Crystal record: NaTlAu2I4 (I222)

NaTlAu2I4 was derived from RbTlAu2I4 (I222) by replacing Rb by Na.

The geometry is from HSE06 (VASP, 450 eV cutoff) under symmetry constraints. Single-point runs followed with TPSS (VASP). Values from r2SCAN (VASP) and the machine-learned potential PET-OMAD-S follow a separate relaxation.

Computing times, on virtual CPUs of a shared Intel Xeon server
Method | k-points | One run
HSE06 (VASP) | 3×3×3 | 5.3 min on 12 CPUs
r2SCAN (VASP) | 5×5×5 | 5 min on 2 CPUs
TPSS (VASP) | 5×5×5 | 8.8 min on 1 CPU
LC-ωPBE (VASP) | 2×2×2 | 2.8 min on 16 CPUs
PET-OMAD-S | n/a | under 1 s on 1 CPU
One run is the wall time to compute the 8-atom cell from scratch, at fixed geometry with those k-points, plus any analysis of its bands, orbitals and charges, which differs between methods. Semilocal runs correct the energies, forces and stresses of HSE06 (VASP) and LC-ωPBE (VASP) for a coarse k-mesh, and a single run's time leaves them out.

Spin-orbit coupling is left out of the properties listed below, though the crystal holds I and Tl. The formation energy's elemental references include the I2 molecule.

Orthorhombic, I222 (No. 23), with a = 7.916 Å, b = 8.962 Å, c = 8.992 Å
Na 2a (0, 0, 0)
I 8k (0.249, 0.306, 0.316)
Au 4h (1/2, 0.171, 0)
Tl 2d (0, 1/2, 0)

Property | Method and value
Band gap (eV) | HSE06 gives 3.36, r2SCAN gives 2.59, TPSS gives 2.61
Formation energy (eV/atom) | HSE06 gives −0.663, r2SCAN gives −0.706, PET-OMAD-S gives −0.546
Volume per atom (Å³) | HSE06 gives 39.87, r2SCAN gives 37.98, PET-OMAD-S gives 35.24
Bulk modulus (GPa) | PET-OMAD-S gives 13
Harmonic-mean hole mass (m_e) | r2SCAN gives 0.92

In HSE06 the gap is indirect. LC-ωPBE typically makes a semiconductor's gap 4.5 eV too wide. The hybrid LC-ωPBE in the program VASP disagrees on the band gap, giving 7.74 eV. Local-orbital LDA in the program SIESTA disagrees on the band gap, giving 1.35 eV.

At 0 K, PET-OMAD-S finds a vibration that is very soft or unstable.